Relaxed structures: Nb2W2Mo3

Films of Nb2W2Mo3 with (100) faces were cut to different thicknesses. Each has the bulk's composition, and bare surfaces. Indices refer to the conventional cell of the ordered crystal (C2/m). The in-plane lattice was held at the bulk's, and all atoms relaxed.

Nb2W2Mo3 (C2/m), relaxed in PBEsol:
{"group": "C2/m", "cell": {"a": 10.047, "b": 3.169, "c": 7.095, "beta": 98.07}, "sites": [["Mo", "2a", 0, 0, 0], ["Mo", "4i", 0.1418, 0, 0.4312], ["Nb", "4i", 0.2112, 0.5, 0.1454], ["W", "4i", 0.0705, 0.5, 0.7111]]}

The (100) surface of Nb2W2Mo3 (C2/m), 5.0 Å film, relaxed in r2SCAN:
7
Lattice="3.1903 0 0 0 7.1428 0 0 0 17.2009" pbc="T T F"
Nb 0 5.691 6.628
Mo 1.595 3.622 7.237
W 0 1.511 7.991
Mo 1.595 6.435 8.6
W 0 4.217 9.21
Mo 1.595 2.106 9.964
Nb 0 0.037 10.573

The (100) surface of Nb2W2Mo3 (C2/m), 5.0 Å film, relaxed in PBEsol:
7
Lattice="3.1687 0 0 0 7.0956 0 0 0 17.2009" pbc="T T F"
Nb 0 5.649 6.643
Mo 1.584 3.601 7.247
W 0 1.501 7.979
Mo 1.584 6.393 8.6
W 0 4.189 9.222
Mo 1.584 2.089 9.953
Nb 0 0.04 10.558

The (100) surface of Nb2W2Mo3 (C2/m), 9.9 Å film, relaxed in r2SCAN:
14
Lattice="3.1903 0 0 0 7.1428 0 0 0 22.172" pbc="T T F"
Nb 0 5.657 6.61
Mo 1.595 3.583 7.25
W 0 1.515 7.901
Mo 1.595 6.446 8.557
W 0 4.271 9.294
Mo 1.595 2.162 10.006
Nb 0 0.037 10.681
Nb 1.595 4.983 11.491
Mo 0 2.858 12.166
W 1.595 0.749 12.878
Mo 0 5.717 13.615
W 1.595 3.505 14.271
Mo 0 1.438 14.922
Nb 1.595 6.506 15.562

The (100) surface of Nb2W2Mo3 (C2/m), 9.9 Å film, relaxed in PBEsol:
14
Lattice="3.1687 0 0 0 7.0956 0 0 0 22.172" pbc="T T F"
Nb 0 5.621 6.645
Mo 1.584 3.561 7.273
W 0 1.503 7.912
Mo 1.584 6.406 8.581
W 0 4.241 9.309
Mo 1.584 2.143 10.015
Nb 0 0.035 10.686
Nb 1.584 4.952 11.486
Mo 0 2.844 12.157
W 1.584 0.746 12.863
Mo 0 5.677 13.591
W 1.584 3.484 14.26
Mo 0 1.426 14.899
Nb 1.584 6.461 15.527

The (100) surface of Nb2W2Mo3 (C2/m), 14.9 Å film, relaxed in r2SCAN:
21
Lattice="3.1903 0 0 0 7.1428 0 0 0 27.1431" pbc="T T F"
Nb 0 5.645 6.593
Mo 1.595 3.586 7.219
W 0 1.529 7.904
Mo 1.595 6.446 8.533
W 0 4.278 9.277
Mo 1.595 2.166 9.974
Nb 0 0.036 10.672
Nb 1.595 4.985 11.463
Mo 0 2.848 12.155
W 1.595 0.751 12.865
Mo 0 5.728 13.572
W 1.595 3.562 14.278
Mo 0 1.465 14.988
Nb 1.595 6.47 15.68
Nb 0 4.277 16.471
Mo 1.595 2.147 17.169
W 0 0.035 17.866
Mo 1.595 5.01 18.61
W 0 2.784 19.239
Mo 1.595 0.726 19.924
Nb 0 5.81 20.55

The (100) surface of Nb2W2Mo3 (C2/m), 14.9 Å film, relaxed in PBEsol:
21
Lattice="3.1687 0 0 0 7.0956 0 0 0 27.1431" pbc="T T F"
Nb 0 5.611 6.643
Mo 1.584 3.561 7.259
W 0 1.512 7.932
Mo 1.584 6.403 8.572
W 0 4.246 9.307
Mo 1.584 2.145 10.001
Nb 0 0.031 10.694
Nb 1.584 4.953 11.475
Mo 0 2.831 12.161
W 1.584 0.745 12.868
Mo 0 5.69 13.572
W 1.584 3.539 14.275
Mo 0 1.453 14.982
Nb 1.584 6.427 15.668
Nb 0 4.253 16.449
Mo 1.584 2.139 17.142
W 0 0.038 17.836
Mo 1.584 4.977 18.571
W 0 2.773 19.211
Mo 1.584 0.723 19.884
Nb 0 5.769 20.5
